Crystal record: NaLiHg2I6 (Cm)

This crystal was derived from NaHgI3 (C2/m) by replacing 50% of the Na by Li in an ordered pattern.

Structure relaxed by r2SCAN in our DFT code. Also run on that structure: the hybrid HSE06 (VASP). Relaxed separately: PBEsol (our DFT code).

Computing times, on virtual CPUs of a shared Intel Xeon server
Method | k-points | One run
r2SCAN (our DFT code) | 5×3×5 | 5.8 min on 1 CPU
PBEsol (our DFT code) | 5×3×5 | 3 min on 1 CPU
LMBJ (VASP) | 5×3×5 | not given
r2SCAN+SOC (our DFT code) | 5×3×5 | 3.4 min on 4 CPUs
PBE0-1/3 (our DFT code) | 3×2×3 | 3.5 min on 2 CPUs
HSE06 (VASP) | 3×2×3 | not given
One run is the wall time to compute the 10-atom cell from scratch, at fixed geometry with those k-points, plus any analysis of its bands, orbitals and charges, which differs between methods.

Spin-orbit coupling is left out of the properties listed below, though the crystal holds Hg and I. The formation energy's elemental references include the I2 molecule.

The crystal is monoclinic, Cm (No. 8), with a = 19.392 Å, b = 4.564 Å, c = 8.898 Å, β = 102.2°. Its sites are Li 2a (0.1665, 0, 0.312); Na 2a (0.8380, 0, 0.673); I 2a (0.0063, 0, 0.766), 2a (0.9985, 0, 0.260), 2a (0.3188, 0, 0.902), 2a (0.6733, 0, 0.112), 2a (0.3247, 0, 0.421), 2a (0.6663, 0, 0.557); Hg 2a (0.4072, 0, 0.189), 2a (0.6004, 0, 0.809).

Band gap (eV): r2SCAN gives 1.83, HSE06 gives 2.38, PBEsol gives 1.41
Formation energy (eV/atom): r2SCAN gives −0.908, PBEsol gives −0.835
Volume per atom (Å³): r2SCAN gives 38.48, PBEsol gives 36.73
Harmonic-mean electron mass (m_e): r2SCAN gives 0.336, PBEsol gives 0.269

In r2SCAN the gap is direct; the valence edge is mainly I p; the conduction edge is mainly Hg s and I p. PBE0-1/3 typically makes a semiconductor's gap 1.1 eV too wide. The hybrid PBE0-1/3 in our DFT code disagrees on the band gap, giving 3.62 eV. Local-orbital PBEsol in the program CP2K has no result, as its relaxation didn't settle in 14 steps.

At 0 K, r2SCAN finds a vibration that is very soft or unstable.